Crystal record: Fe4Pt3Ni2 (C2/m)

Fe4Pt3Ni2 was derived from Fe4Pt3Pd2 (C2/m) by replacing Pd by Ni.

How was it computed?
VASP relaxed the cell in PBEsol, with PBE PAW potentials (Fe, Ni, Pt), a 450 eV cutoff, Gaussian smearing of 0.1 eV. That geometry also served for r2SCAN (VASP).

Computing times, on virtual CPUs of a shared Intel Xeon server
Method | k-points | One run
PBEsol (VASP) | 9×9×4 | not given
r2SCAN (VASP) | 9×9×4 | not given
PBEsol+DMFT (w2dynamics) | 10×10×10 | 18 min on 16 CPUs
One run is the wall time to compute the 9-atom cell from scratch, at fixed geometry with those k-points, plus any analysis of its bands, orbitals and charges, which differs between methods. DMFT's k-points and times are for primitive cells, which can have fewer atoms, and one run covers its bands and all the iterations of its loop.

The density of states is a broadened average over interpolated bands, and can be 20% or more from the value at the Fermi level itself. Bulk Fe4Pt3Ni2 was computed with parallel spins. At its relaxed geometry under PBEsol, one antiparallel start ends about 55 meV per magnetic atom higher, and no other order was tried.

Where are the atoms?
data_Fe4Pt3Ni2
_symmetry_space_group_name_H-M 'C2/m'
_symmetry_Int_Tables_number 12
_cell_length_a 8.312
_cell_length_b 3.667
_cell_length_c 7.822
_cell_angle_alpha 90
_cell_angle_beta 108.88
_cell_angle_gamma 90
loop_
_atom_site_label
_atom_site_fract_x
_atom_site_fract_y
_atom_site_fract_z
Fe1 0.0009 0 0.3284
Fe2 0.3306 0 0.1058
Ni1 0.6647 0 0.2168
Pt1 0 0 0
Pt2 0.3319 0 0.4339

What does the calculation predict?
Property | Method and value
Formation energy (eV/atom) | PBEsol gives −0.141
Spin moment per atom (μB) | PBEsol gives 1.48, r2SCAN gives 1.61
Volume per atom (Å³) | PBEsol gives 12.53
Density of states at E_F (states/eV per atom) | PBEsol gives 0.78, r2SCAN gives 0.59

It has no band gap in PBEsol. The machine-learned potential SevenNet-0 has no result, as it relaxes the crystal to another structure. The force field EAM has no result, as it relaxes the crystal to another structure. Dynamical mean-field theory (PBEsol+DMFT in w2dynamics; U = 6.6 eV and J = 0.82 eV on Fe d; U = 8.5 eV and J = 0.93 eV on Ni d) describes the paramagnet at 600 K. Such results depend on U and J. The paramagnet is a bad metal, in which d electrons of Fe scatter too strongly to form quasiparticles, so it has no mass enhancement. It has unscreened d moments of up to 2.4 μB.